Relaxed structures: CrPd14Ag

One point defect at a time was put into CrPd14Ag: Pd vacancy (site 1 of 5); Pd vacancy (site 4 of 5); B interstitial. The perfect cell has 32 atoms. Its lattice was held, and the atoms relaxed.

CrPd14Ag (P4/mmm), spin-polarized, relaxed in PBEsol:
{"group": "P4/mmm", "cell": {"a": 5.492, "c": 7.72}, "sites": [["Ag", "1c", 0.5, 0.5, 0], ["Cr", "1a", 0, 0, 0], ["Pd", "1b", 0, 0, 0.5], ["Pd", "1d", 0.5, 0.5, 0.5], ["Pd", "2e", 0, 0.5, 0.5], ["Pd", "2f", 0, 0.5, 0], ["Pd", "8r", 0.2463, 0.2463, 0.2475]]}

A neutral Pd vacancy (site 1 of 5) in CrPd14Ag (P4/mmm), 32-atom cell, spin-polarized, relaxed in PBEsol:
{"group": "I4/mmm", "cell": {"a": 7.767, "c": 15.441}, "sites": [["Ag", "4d", 0, 0.5, 0.25], ["Cr", "4e", 0, 0, 0.2504], ["Pd", "2b", 0, 0, 0.5], ["Pd", "4c", 0, 0.5, 0], ["Pd", "8f", 0.25, 0.25, 0.25], ["Pd", "8h", 0.2464, 0.2464, 0], ["Pd", "16n", 0, 0.2425, 0.1242], ["Pd", "16n", 0, 0.2475, 0.3748]]}

A neutral Pd vacancy (site 4 of 5) in CrPd14Ag (P4/mmm), 32-atom cell, spin-polarized, relaxed in PBEsol:
{"group": "Fmmm", "cell": {"a": 10.984, "b": 10.984, "c": 15.441}, "sites": [["Ag", "8g", 0.2441, 0, 0], ["Cr", "8h", 0, 0.2465, 0], ["Pd", "4b", 0, 0, 0.5], ["Pd", "8c", 0, 0.25, 0.25], ["Pd", "8d", 0.25, 0, 0.25], ["Pd", "8e", 0.25, 0.25, 0], ["Pd", "8f", 0.25, 0.25, 0.25], ["Pd", "8i", 0, 0, 0.2511], ["Pd", "32p", 0.1205, 0.1248, 0.1221], ["Pd", "32p", 0.1241, 0.1277, 0.3771]]}

A neutral B interstitial in CrPd14Ag (P4/mmm), 32-atom cell, spin-polarized, relaxed in PBEsol:
{"group": "Imm2", "cell": {"a": 7.767, "b": 15.441, "c": 7.767}, "sites": [["Ag", "4d", 0, 0.2506, 0.5012], ["B", "2a", 0, 0, 0.2497], ["Cr", "4d", 0, 0.251, 0.9968], ["Pd", "2a", 0, 0, 0.5117], ["Pd", "2a", 0, 0, 0.9889], ["Pd", "2b", 0, 0.5, 0.0027], ["Pd", "2b", 0, 0.5, 0.4972], ["Pd", "4c", 0.2385, 0.5, 0.75], ["Pd", "4c", 0.2467, 0.5, 0.2501], ["Pd", "4d", 0, 0.1275, 0.753], ["Pd", "4d", 0, 0.1319, 0.2478], ["Pd", "4d", 0, 0.3722, 0.7536], ["Pd", "4d", 0, 0.3731, 0.2468], ["Pd", "8e", 0.2442, 0.3728, 0.0014], ["Pd", "8e", 0.247, 0.127, 0.9987], ["Pd", "8e", 0.2489, 0.2495, 0.7503]]}
